Computed properties of CsLi2Br3 (P-4m2)

The starting structure is a calculated one from the Open Quantum Materials Database.

Method
HSE06: hybrid DFT (our DFT code), gave the structure
r2SCAN+SOC: meta-GGA DFT (our DFT code), relaxed for itself
SevenNet-0: machine-learned potential, relaxed for itself
r2SCAN-L: meta-GGA DFT (VASP), relaxed for itself

Computing times, on virtual CPUs of a shared AMD EPYC server
Method | k-points | One run
HSE06 (our DFT code) | 7×7×3 | 62 s on 2 CPUs
r2SCAN (our DFT code) | 7×7×3 | 29 s on 1 CPU
r2SCAN+SOC (our DFT code) | 7×7×3 | 51 s on 1 CPU
r2SCAN-L (VASP) | 7×7×3 | not given
HSE06+BSE (VASP) | 5×5×2 | not given
SevenNet-0 | n/a | under 1 s on 1 CPU
One run is the wall time to compute the 6-atom cell from scratch, at fixed geometry with those k-points, plus any analysis of its bands, orbitals and charges, which differs between methods. The time of a method with +BSE in its name includes its semilocal bands and screening, but not the run whose gap it borrows.

The formation energy's elemental references include the Br2 molecule. r2SCAN-L is an orbital-free form of r2SCAN, which takes the density's Laplacian in place of the kinetic energy density. r2SCAN-L typically makes a semiconductor's gap 0.8 eV too narrow.

Structure
The crystal is tetragonal, P-4m2 (No. 115), with a = 4.265 Å, c = 10.012 Å. Its sites are Li 2g (0, 1/2, 0.3617); Br 1d (0, 0, 1/2), 2f (1/2, 1/2, 0.2144); Cs 1a (0, 0, 0).

Properties
Property | HSE06 | r2SCAN+SOC | SevenNet-0 | r2SCAN-L
Band gap (eV) | 5.77 | 5.22 | n/a | 5.14
Formation energy (eV/atom) | −1.791 | −1.917 | −1.716 | −1.851
Volume per atom (Å³) | 30.35 | 30.03 | 31.43 | 29.27
Bulk modulus (GPa) | 17 | n/a | 16 | n/a
Harmonic-mean electron mass (m_e) | 0.359 | 0.365 | n/a | 0.378
Harmonic-mean hole mass (m_e) | n/a | 1.35 | n/a | n/a
Shear modulus (GPa) | 9 | n/a | 8 | n/a
Debye temperature from elasticity (K) | 166 | n/a | 162 | n/a
Highest TO phonon at Γ (cm⁻¹) | n/a | n/a | 316 | n/a

In HSE06 the gap is direct. LDA in the program Quantum ESPRESSO disagrees on the volume per atom, giving 27.04 Å³. Excitons were added by the Bethe-Salpeter equation (HSE06+BSE, in VASP), on PBEsol bands moved rigidly to the gap of HSE06. The equation's k-mesh and limited bands can put its refractive index 5% off, or 10% near the absorption edge. HSE06's gap is often 1 to 3 eV too narrow in a wide-gap crystal, and about 1 eV in a thin film, which puts the excitons too low by as much, and an index up to 15% too high. In HSE06+BSE, the mean refractive index at 589 nm is 1.91.

Stability
At 0 K, PBEsol in our DFT code finds no imaginary vibration at the zone centre.